Computed properties of CdHgV4O8 (F-43m)

CdHgV4O8 was built from CdZnV4O8 (F-43m; itself made from ZnCr2O4 by substitution) by replacing Zn by Hg.

VASP relaxed the cell in LDA, with PBE PAW potentials (O, V_sv, Cd, Hg), a 520 eV cutoff, Gaussian smearing of 0.1 eV. A copy was also relaxed with the machine-learned potential SevenNet-l3i5.

Computing times, on virtual CPUs of a shared server
Method | k-points | One run
LDA (VASP) | 7×7×7 | 3.2 min on 4 CPUs
SevenNet-l3i5 | n/a | 1 s on 1 CPU
One run is the wall time to compute the 14-atom cell from scratch, at fixed geometry with those k-points, plus any analysis of its bands, orbitals and charges, which differs between methods.

The density of states is a broadened average over interpolated bands, and can be 20% or more from the value at the Fermi level itself. The orbitals' densities at the program's own Fermi level add up to more than the LDA density of states. Two such values in three are over 10% too low, and some by half. LDA often misses the gap of magnetic compounds like this one. Bulk CdHgV4O8 was computed with parallel spins. At its relaxed geometry under LDA, one antiparallel start ends about 50 meV per magnetic atom lower, so the moment, gap and stability given are not the ground state's.

data_CdHgV4O8
_symmetry_space_group_name_H-M 'F-43m'
_symmetry_Int_Tables_number 216
_cell_length_a 8.594
_cell_length_b 8.594
_cell_length_c 8.594
_cell_angle_alpha 90
_cell_angle_beta 90
_cell_angle_gamma 90
loop_
_atom_site_label
_atom_site_fract_x
_atom_site_fract_y
_atom_site_fract_z
O1 0.1473 0.1473 0.3527
O2 0.1076 0.1076 0.8924
V1 0.1238 0.1238 0.1238
Hg1 0 0 0.5
Cd1 0.25 0.25 0.75

Property | Method and value
Formation energy (eV/atom) | LDA gives −2.052
Spin moment per atom (μB) | LDA gives 0.53
Volume per atom (Å³) | LDA gives 11.34, SevenNet-l3i5 gives 12.57
Bulk modulus (GPa) | SevenNet-l3i5 gives 154
Density of states within 0.4 eV of E_F (states/eV per atom) | LDA gives 0.86

It has no band gap in LDA, and the states at the Fermi level are mainly V d.

At 0 K, SevenNet-l3i5 finds it unstable, with imaginary vibration at the zone centre (down to 42i cm⁻¹).